Relaxed structures: BaMoO3

One point defect at a time was put into BaMoO3: O vacancy; Mo vacancy. The perfect cell has 40 atoms. Its lattice was held, and the atoms relaxed.

BaMoO3 (Pm-3m), relaxed in PBE (CP2K):
{"group": "Pm-3m", "cell": {"a": 4.088}, "sites": [["Ba", "1b", 0.5, 0.5, 0.5], ["Mo", "1a", 0, 0, 0], ["O", "3d", 0, 0, 0.5]]}

A neutral O vacancy in BaMoO3 (Pm-3m), 40-atom cell, relaxed in PBEsol (VASP):
{"group": "P4/mmm", "cell": {"a": 8.023, "c": 8.023}, "sites": [["Ba", "4j", 0.2509, 0.2509, 0], ["Ba", "4k", 0.2506, 0.2506, 0.5], ["Mo", "2g", 0, 0, 0.253], ["Mo", "2h", 0.5, 0.5, 0.25], ["Mo", "4i", 0, 0.5, 0.2487], ["O", "1b", 0, 0, 0.5], ["O", "1c", 0.5, 0.5, 0], ["O", "1d", 0.5, 0.5, 0.5], ["O", "2e", 0, 0.5, 0.5], ["O", "2f", 0, 0.5, 0], ["O", "8s", 0, 0.2487, 0.246], ["O", "8t", 0.2498, 0.5, 0.2502]]}

A neutral O vacancy in BaMoO3 (Pm-3m), 40-atom cell, relaxed in PBE (CP2K):
{"group": "P4/mmm", "cell": {"a": 8.176, "c": 8.176}, "sites": [["Ba", "4j", 0.2503, 0.2503, 0], ["Ba", "4k", 0.2506, 0.2506, 0.5], ["Mo", "2g", 0, 0, 0.2527], ["Mo", "2h", 0.5, 0.5, 0.2497], ["Mo", "4i", 0, 0.5, 0.2486], ["O", "1b", 0, 0, 0.5], ["O", "1c", 0.5, 0.5, 0], ["O", "1d", 0.5, 0.5, 0.5], ["O", "2e", 0, 0.5, 0.5], ["O", "2f", 0, 0.5, 0], ["O", "8s", 0, 0.2484, 0.2463], ["O", "8t", 0.2496, 0.5, 0.25]]}

A neutral Mo vacancy in BaMoO3 (Pm-3m), 40-atom cell, relaxed in PBEsol (VASP):
{"group": "Pm-3m", "cell": {"a": 8.023}, "sites": [["Ba", "8g", 0.2402, 0.2402, 0.2402], ["Mo", "1b", 0.5, 0.5, 0.5], ["Mo", "3c", 0, 0.5, 0.5], ["Mo", "3d", 0, 0, 0.5], ["O", "6e", 0, 0, 0.2675], ["O", "6f", 0.2505, 0.5, 0.5], ["O", "12h", 0, 0.252, 0.5]]}

A neutral Mo vacancy in BaMoO3 (Pm-3m), 40-atom cell, relaxed in PBE (CP2K):
{"group": "Pm-3m", "cell": {"a": 8.176}, "sites": [["Ba", "8g", 0.2419, 0.2419, 0.2419], ["Mo", "1b", 0.5, 0.5, 0.5], ["Mo", "3c", 0, 0.5, 0.5], ["Mo", "3d", 0, 0, 0.5], ["O", "6e", 0, 0, 0.2714], ["O", "6f", 0.2505, 0.5, 0.5], ["O", "12h", 0, 0.2529, 0.5]]}
